Relaxed structures: InAlPSb

The amount of Bi in InAlPSb was varied, by putting it in place of one Sb atom in cells of 72, 36 and 16 atoms. In each cell the atoms and the lattice relaxed.

InAlPSb (P3m1), relaxed in BLYP (VASP):
{"group": "P3m1", "cell": {"a": 4.336, "c": 7.271}, "sites": [["Al", "1b", "1/3", "2/3", 0.9671], ["In", "1c", "2/3", "1/3", 0.5137], ["P", "1c", "2/3", "1/3", 0.8764], ["Sb", "1b", "1/3", "2/3", 0.3428]]}

InAlPSb (P3m1), relaxed in HSE06 (our DFT code):
{"group": "P3m1", "cell": {"a": 4.215, "c": 7.061}, "sites": [["Al", "1b", "1/3", "2/3", 0.9665], ["In", "1c", "2/3", "1/3", 0.5143], ["P", "1c", "2/3", "1/3", 0.8765], ["Sb", "1b", "1/3", "2/3", 0.3426]]}

Bi substituting for Sb in InAlPSb (P3m1), 5.56% Bi, relaxed in r2SCAN (our DFT code):
{"group": "R3m", "cell": {"a": 12.663, "c": 42.504}, "sites": [["Al", "3a", 0, 0, 0.1165], ["Al", "3a", 0, 0, 0.2834], ["Al", "3a", 0, 0, 0.45], ["Al", "3a", 0, 0, 0.6166], ["Al", "3a", 0, 0, 0.785], ["Al", "3a", 0, 0, 0.95], ["Al", "18c", 0, 0.3333, 0.7834], ["Al", "18c", 0.0003, 0.3335, 0.9499], ["Bi", "3a", 0, 0, 0.7212], ["In", "9b", 0.108, 0.554, 0.358], ["In", "9b", 0.1106, 0.5553, 0.5256], ["In", "9b", 0.1108, 0.5554, 0.692], ["In", "9b", 0.1109, 0.5555, 0.0254], ["In", "9b", 0.1109, 0.2218, 0.1919], ["In", "9b", 0.1111, 0.5555, 0.192], ["P", "9b", 0.1105, 0.5553, 0.2979], ["P", "9b", 0.1106, 0.5553, 0.4654], ["P", "9b", 0.111, 0.5555, 0.6317], ["P", "9b", 0.1111, 0.2221, 0.1316], ["P", "9b", 0.1111, 0.5555, 0.965], ["P", "9b", 0.1111, 0.5556, 0.1317], ["Sb", "3a", 0, 0, 0.0539], ["Sb", "3a", 0, 0, 0.2208], ["Sb", "3a", 0, 0, 0.3874], ["Sb", "3a", 0, 0, 0.554], ["Sb", "3a", 0, 0, 0.8874], ["Sb", "18c", 0, 0.3335, 0.7208], ["Sb", "18c", 0.0005, 0.3334, 0.2207]]}

Bi substituting for Sb in InAlPSb (P3m1), 5.56% Bi, relaxed in PBEsol (our DFT code):
{"group": "R3m", "cell": {"a": 12.614, "c": 42.281}, "sites": [["Al", "3a", 0, 0, 0.1169], ["Al", "3a", 0, 0, 0.2838], ["Al", "3a", 0, 0, 0.4503], ["Al", "3a", 0, 0, 0.6169], ["Al", "3a", 0, 0, 0.7856], ["Al", "3a", 0, 0, 0.9503], ["Al", "18c", 0, 0.3333, 0.7838], ["Al", "18c", 0.0003, 0.3335, 0.9502], ["Bi", "3a", 0, 0, 0.7214], ["In", "9b", 0.1079, 0.554, 0.3578], ["In", "9b", 0.1104, 0.5552, 0.5255], ["In", "9b", 0.1108, 0.5554, 0.6917], ["In", "9b", 0.1109, 0.2218, 0.1917], ["In", "9b", 0.1109, 0.5555, 0.0251], ["In", "9b", 0.1111, 0.5555, 0.1918], ["P", "9b", 0.1105, 0.5553, 0.4653], ["P", "9b", 0.1105, 0.5553, 0.2977], ["P", "9b", 0.1111, 0.5555, 0.6315], ["P", "9b", 0.1111, 0.2221, 0.1314], ["P", "9b", 0.1111, 0.2222, 0.2982], ["P", "9b", 0.1111, 0.2222, 0.4648], ["Sb", "3a", 0, 0, 0.054], ["Sb", "3a", 0, 0, 0.2209], ["Sb", "3a", 0, 0, 0.3874], ["Sb", "3a", 0, 0, 0.554], ["Sb", "3a", 0, 0, 0.8874], ["Sb", "18c", 0, 0.3335, 0.7208], ["Sb", "18c", 0.0006, 0.3335, 0.2208]]}

Bi substituting for Sb in InAlPSb (P3m1), 5.56% Bi, relaxed in HSE06 (our DFT code):
{"group": "R3m", "cell": {"a": 12.654, "c": 42.405}, "sites": [["Al", "3a", 0, 0, 0.05], ["Al", "3a", 0, 0, 0.2151], ["Al", "3a", 0, 0, 0.3834], ["Al", "3a", 0, 0, 0.5501], ["Al", "3a", 0, 0, 0.7166], ["Al", "3a", 0, 0, 0.8834], ["Al", "18c", 0, 0.3333, 0.8833], ["Al", "18c", 0.0001, 0.3332, 0.7167], ["Bi", "3a", 0, 0, 0.2788], ["In", "9b", 0.2207, 0.4415, 0.9752], ["In", "9b", 0.2219, 0.111, 0.808], ["In", "9b", 0.222, 0.444, 0.8077], ["In", "9b", 0.2221, 0.4442, 0.3079], ["In", "9b", 0.2221, 0.4442, 0.6413], ["In", "9b", 0.2222, 0.4444, 0.1413], ["P", "9b", 0.222, 0.4439, 0.0354], ["P", "9b", 0.222, 0.444, 0.868], ["P", "9b", 0.2221, 0.1111, 0.8683], ["P", "9b", 0.2222, 0.4444, 0.7017], ["P", "9b", 0.2222, 0.4444, 0.3682], ["P", "9b", 0.2222, 0.1111, 0.535], ["Sb", "3a", 0, 0, 0.1127], ["Sb", "3a", 0, 0, 0.4461], ["Sb", "3a", 0, 0, 0.6127], ["Sb", "3a", 0, 0, 0.7793], ["Sb", "3a", 0, 0, 0.9461], ["Sb", "18c", 0.0001, 0.3337, 0.1127], ["Sb", "18c", 0.0002, 0.3335, 0.6126]]}

Bi substituting for Sb in InAlPSb (P3m1), 11.1% Bi, relaxed in r2SCAN (our DFT code):
{"group": "R3m", "cell": {"a": 12.67, "c": 21.28}, "sites": [["Al", "3a", 0, 0, 0.2333], ["Al", "3a", 0, 0, 0.5663], ["Al", "3a", 0, 0, 0.9034], ["Al", "18c", 0.0002, 0.3336, 0.5666], ["Bi", "3a", 0, 0, 0.7759], ["In", "9b", 0.2208, 0.4417, 0.3826], ["In", "9b", 0.2219, 0.4438, 0.7179], ["In", "9b", 0.2221, 0.4441, 0.0506], ["P", "9b", 0.222, 0.4439, 0.2624], ["P", "9b", 0.222, 0.444, 0.5975], ["P", "9b", 0.2222, 0.4444, 0.93], ["Sb", "3a", 0, 0, 0.1081], ["Sb", "3a", 0, 0, 0.4411], ["Sb", "18c", 0.0002, 0.3337, 0.1082]]}

Bi substituting for Sb in InAlPSb (P3m1), 11.1% Bi, relaxed in PBEsol (our DFT code):
{"group": "R3m", "cell": {"a": 12.621, "c": 21.166}, "sites": [["Al", "3a", 0, 0, 0.2339], ["Al", "3a", 0, 0, 0.5668], ["Al", "3a", 0, 0, 0.9047], ["Al", "18c", 0.0001, 0.3331, 0.9006], ["Bi", "3a", 0, 0, 0.7764], ["In", "9b", 0.2209, 0.4419, 0.382], ["In", "9b", 0.2218, 0.4436, 0.7177], ["In", "9b", 0.222, 0.444, 0.0502], ["P", "9b", 0.2219, 0.4439, 0.5973], ["P", "9b", 0.222, 0.444, 0.2618], ["P", "9b", 0.2222, 0.4444, 0.9296], ["Sb", "3a", 0, 0, 0.1082], ["Sb", "3a", 0, 0, 0.441], ["Sb", "18c", 0.0002, 0.334, 0.1083]]}

Bi substituting for Sb in InAlPSb (P3m1), 11.1% Bi, relaxed in HSE06 (our DFT code):
{"group": "R3m", "cell": {"a": 12.66, "c": 21.226}, "sites": [["Al", "3a", 0, 0, 0.2332], ["Al", "3a", 0, 0, 0.5665], ["Al", "3a", 0, 0, 0.9033], ["Al", "18c", 0.0001, 0.3332, 0.8999], ["Bi", "3a", 0, 0, 0.7758], ["In", "9b", 0.2208, 0.4417, 0.3828], ["In", "9b", 0.2218, 0.4437, 0.718], ["In", "9b", 0.2222, 0.4443, 0.0506], ["P", "9b", 0.222, 0.4439, 0.5975], ["P", "9b", 0.222, 0.444, 0.2626], ["P", "9b", 0.2222, 0.4444, 0.93], ["Sb", "3a", 0, 0, 0.1079], ["Sb", "3a", 0, 0, 0.441], ["Sb", "18c", 0.0001, 0.3329, 0.4414]]}

Bi substituting for Sb in InAlPSb (P3m1), 25% Bi, relaxed in r2SCAN (our DFT code):
16
Lattice="-3.6624 2.1154 7.1105 3.6632 -2.1141 7.1105 7.3262 4.2305 0.0008" pbc="T T T"
In 1.205 2.087 3.406
In 4.904 4.239 3.438
Sb 2.437 0.007 4.675
Sb 6.108 2.121 4.673
Al 2.439 0.004 7.341
Al -1.216 2.114 7.341
Al 6.107 2.12 7.344
Al 2.442 4.23 7.414
P 4.883 -0.002 7.958
P 1.219 2.111 8.013
P 8.549 2.123 7.988
P 4.89 4.236 7.988
In 4.882 4.252 10.549
In 1.22 2.113 10.58
Sb 2.451 0 11.786
Bi 6.097 2.102 11.814

Bi substituting for Sb in InAlPSb (P3m1), 25% Bi, relaxed in PBEsol (our DFT code):
16
Lattice="-3.6467 2.1065 7.0764 3.6476 -2.1049 7.0764 7.2945 4.2117 0.001" pbc="T T T"
In 1.202 2.082 3.373
In 4.882 4.221 3.412
Sb 6.081 2.109 4.647
Sb 2.42 0.011 4.656
Al 2.424 0.007 7.318
Al -1.206 2.103 7.318
Al 6.083 2.113 7.314
Al 2.431 4.21 7.406
P 4.861 -0.003 7.905
P 8.513 2.114 7.941
P 4.868 4.218 7.941
P 1.214 2.102 7.972
In 1.211 2.097 10.527
In 4.862 4.234 10.488
Sb 2.447 -0.004 11.732
Bi 6.071 2.093 11.771

Bi substituting for Sb in InAlPSb (P3m1), 25% Bi, relaxed in BLYP (VASP):
16
Lattice="-3.7696 2.1743 7.318 3.7678 -2.1774 7.318 7.5379 4.3526 -0.0018" pbc="T T T"
In 1.237 2.142 3.51
In 5.051 4.36 3.541
Sb 2.507 0.008 4.808
Sb 6.284 2.18 4.803
Al 2.508 0.001 7.552
Al -1.254 2.173 7.552
Al 6.282 2.177 7.553
Al 2.511 4.349 7.629
P 5.021 -0.008 8.19
P 1.253 2.17 8.245
P 8.797 2.18 8.222
P 5.027 4.357 8.222
In 1.253 2.17 10.896
In 5.018 4.377 10.859
Sb 2.521 -0.002 12.126
Bi 6.272 2.159 12.149

Bi substituting for Sb in InAlPSb (P3m1), 25% Bi, relaxed in HSE06 (our DFT code):
16
Lattice="-3.6598 2.1148 7.0947 3.6613 -2.1121 7.0947 7.3221 4.2285 0.0016" pbc="T T T"
In 1.204 2.086 3.405
In 4.901 4.237 3.434
Sb 2.435 0.007 4.661
Sb 6.106 2.122 4.659
Al 2.438 0.005 7.324
Al -1.215 2.114 7.324
Al 6.104 2.119 7.326
Al 2.441 4.228 7.395
P 4.88 -0.001 7.945
P 1.219 2.112 7.996
P 8.545 2.123 7.971
P 4.887 4.234 7.971
In 4.88 4.251 10.529
In 1.22 2.114 10.56
Sb 2.449 0 11.756
Bi 6.094 2.102 11.785
